Nb4Mo3Ir (Pmmm)

Nb4Mo3Ir was derived from Nb4Mo3Ru (Pmmm) by replacing Ru by Ir.

The geometry is from r2SCAN (500 eV cutoff) under symmetry constraints. Values from the hybrid HSE06, PBEsol and the machine-learned potential MACE-MPA-0 follow a separate relaxation.

Computing times, on virtual CPUs of a shared AMD EPYC server
Method | k-points | One run
r2SCAN | 12×8×4 | 77 s on 1 CPU
PBEsol | 12×8×4 | 61 s on 1 CPU
r2SCAN (second run) | 12×8×4 | 48 s on 1 CPU
HSE06 | 10×7×3 | 93 s on 4 CPUs
MACE-MPA-0 | n/a | under 1 s on 1 CPU
PBEsol+DMFT (w2dynamics) | 12×8×4 | not given
One run is the wall time to compute the 8-atom cell from scratch, at fixed geometry with those k-points, plus any analysis of its bands, orbitals and charges, which differs between methods. DMFT's k-points and times are for primitive cells, which can have fewer atoms, and one run covers its bands and all the iterations of its loop.

HSE06 tends to make a metal's bands too wide and its moments too large, so a GGA is often nearer to measurement. The density of states is a broadened average over interpolated bands, and can be 20% or more from the value at the Fermi level itself.

The crystal is orthorhombic (Pmmm). Its primitive cell in POSCAR format:
Nb4Mo3Ir
1.0
3.2246 0 0
0 4.5397 0
0 0 9.0391
Nb Mo Ir
4 3 1
Direct
0 0 0
0 0 0.5
0 0.5 0.2481
0 0.5 0.7519
0.5 0.5 0
0.5 0 0.2553
0.5 0 0.7447
0.5 0.5 0.5

At 0 K, r2SCAN finds no imaginary vibration at the zone centre.

Property | r2SCAN | HSE06 | PBEsol | MACE-MPA-0
Formation energy (eV/atom) | −0.267 | −0.309 | −0.233 | −0.237
Volume per atom (Å³) | 16.54 | 16.31 | 16.18 | 16.73
Bulk modulus (GPa) | n/a | 248 | 244 | 250
Density of states at E_F (states/eV per atom) | 0.57 | 0.48 | 0.60 | n/a
Shear modulus (GPa) | n/a | 94 | 94 | 94
Debye temperature from elasticity (K) | n/a | 388 | 387 | 390
Highest phonon at Γ (cm⁻¹) | 255 | 263 | 258 | 237

It has no band gap in r2SCAN, and the states at the Fermi level are mainly Mo d and Nb d. It has none in HSE06 either. Dynamical mean-field theory (PBEsol+DMFT in w2dynamics; U = 3.2 eV and J = 0.53 eV on Mo d; U = 3 eV and J = 0.48 eV on Nb d) describes the paramagnet at 600 K. Such results depend on U and J. The paramagnet is a Fermi liquid. It has a mass enhancement of 1.1 and no large unscreened d moment.